Relaxed structures: Ni2Cu5

Films of Ni2Cu5 were cut with (001) or (100) faces. Each has the bulk's composition, and bare surfaces. Indices refer to the conventional cell of the ordered crystal (C2/m). On the cubic axes of the simpler crystal in which Ni and Cu aren't told apart, (001) is of the type {311} and (100) is of the type {221}. The in-plane lattice was held at the bulk's, and all atoms relaxed.

Ni2Cu5 (C2/m), relaxed in LDA (SIESTA):
{"group": "C2/m", "cell": {"a": 8.169, "b": 2.461, "c": 7.387, "beta": 95.71}, "sites": [["Cu", "2c", 0, 0, 0.5], ["Cu", "4i", 0.1418, 0, 0.0701], ["Cu", "4i", 0.2152, 0.5, 0.3551], ["Ni", "4i", 0.0711, 0.5, 0.7851]]}

The (001) surface of Ni2Cu5 (C2/m), 14.9 Å film, relaxed in r2SCAN (VASP):
14
Lattice="2.5044 0 0 -1.2522 4.1533 0 0 0 26.8705" pbc="T T F"
Cu 1.252 3.035 6.563
Ni 1.252 0.753 7.538
Cu 0 2.61 8.614
Cu 0 0.367 9.683
Cu 1.252 2.267 10.783
Ni 0 4.147 11.822
Cu 0 1.869 12.915
Cu 1.252 3.775 13.956
Ni 1.252 1.498 15.048
Cu 0 3.378 16.088
Cu 0 1.124 17.188
Cu 1.252 3.034 18.257
Ni 1.252 0.738 19.333
Cu 0 2.609 20.307

The (001) surface of Ni2Cu5 (C2/m), 14.9 Å film, relaxed in PBEsol (GPAW):
14
Lattice="2.5016 0 0 -1.2508 4.1492 0 0 0 26.8705" pbc="T T F"
Cu 1.251 3.03 6.568
Ni 1.251 0.752 7.54
Cu 0 2.607 8.621
Cu 0 0.366 9.685
Cu 1.251 2.263 10.788
Ni 0 4.142 11.823
Cu 0 1.867 12.917
Cu 1.251 3.772 13.953
Ni 1.251 1.496 15.048
Cu 0 3.375 16.082
Cu 0 1.124 17.185
Cu 1.251 3.032 18.249
Ni 1.251 0.737 19.33
Cu 0 2.608 20.302

The (001) surface of Ni2Cu5 (C2/m), 14.9 Å film, relaxed in LDA (SIESTA):
14
Lattice="2.4608 0 0 -1.2304 4.0845 0 0 0 26.8705" pbc="T T F"
Cu 1.23 2.973 6.69
Ni 1.23 0.743 7.637
Cu 0 2.57 8.714
Cu 0 0.363 9.749
Cu 1.23 2.228 10.833
Ni 0 4.079 11.851
Cu 0 1.84 12.924
Cu 1.23 3.711 13.946
Ni 1.23 1.472 15.019
Cu 0 3.323 16.038
Cu 0 1.103 17.121
Cu 1.23 2.981 18.156
Ni 1.23 0.724 19.233
Cu 0 2.578 20.18

The (100) surface of Ni2Cu5 (C2/m), 8.2 Å film, relaxed in LDA (SIESTA):
14
Lattice="2.4608 0 0 0 7.387 0 0 0 20.6679" pbc="T T F"
Cu 0 4.543 6.645
Cu 1.23 6.614 7.16
Ni 0 1.232 7.748
Cu 1.23 3.247 8.281
Ni 0 5.328 8.872
Cu 1.23 0.007 9.464
Cu 0 2.049 10.058
Cu 1.23 4.123 10.61
Cu 0 6.166 11.204
Ni 1.23 0.844 11.796
Cu 0 2.925 12.387
Ni 1.23 4.94 12.92
Cu 0 6.946 13.508
Cu 1.23 1.63 14.023
